SrCa3MgIn3 (R3m)

This crystal was built from Sr4MgIn3 (R-3m) by replacing 75% of the Sr by Ca in an ordered pattern.

Structure relaxed by r2SCAN in our DFT code. Relaxed separately: PBEsol (our DFT code) and the machine-learned potential PET-OMat-S.

Computing times, on virtual CPUs of a shared AMD EPYC server
Method | k-points | One run
r2SCAN (our DFT code) | 8×8×8 | 3.1 min on 1 CPU
PBEsol (our DFT code) | 8×8×8 | 1.7 min on 1 CPU
mBEEF (VASP) | 8×8×8 | not given
r2SCAN+SOC (our DFT code) | 8×8×8 | 2 min on 4 CPUs
PET-OMat-S | n/a | under 1 s on 1 CPU
One run is the wall time to compute the 8-atom cell from scratch, at fixed geometry with those k-points, plus any analysis of its bands, orbitals and charges, which differs between methods.

The density of states is a broadened average over interpolated bands, and can be 20% or more from the value at the Fermi level itself.

data_SrCa3MgIn3
_symmetry_space_group_name_H-M 'R3m'
_symmetry_Int_Tables_number 160
_cell_length_a 5.531
_cell_length_b 5.531
_cell_length_c 27.207
_cell_angle_alpha 90
_cell_angle_beta 90
_cell_angle_gamma 120
loop_
_atom_site_label
_atom_site_fract_x
_atom_site_fract_y
_atom_site_fract_z
Mg1 0 0 0.0012
Sr1 0 0 0.8731
Ca1 0 0 0.1266
Ca2 0 0 0.6226
Ca3 0 0 0.3775
In1 0 0 0.4973
In2 0 0 0.7444
In3 0 0 0.2571

At 0 K, PBEsol finds no imaginary vibration at the zone centre, though PET-OMat-S finds a vibration that is very soft or unstable. Its r2SCAN energy of mixing from Sr4MgIn3 and Ca4MgIn3 in the R-3m structure is +5 meV/atom.

Property | Method and value
Formation energy (eV/atom) | r2SCAN gives −0.462, PBEsol gives −0.409, PET-OMat-S gives −0.384
Volume per atom (Å³) | r2SCAN gives 30.03, PBEsol gives 28.94, PET-OMat-S gives 30.42
Bulk modulus (GPa) | r2SCAN gives 33, PBEsol gives 34, PET-OMat-S gives 31
Density of states within 0.4 eV of E_F (states/eV per atom) | r2SCAN gives 0.50, PBEsol gives 0.55
Shear modulus (GPa) | r2SCAN gives 21, PBEsol gives 21, PET-OMat-S gives 16

It has no band gap in r2SCAN.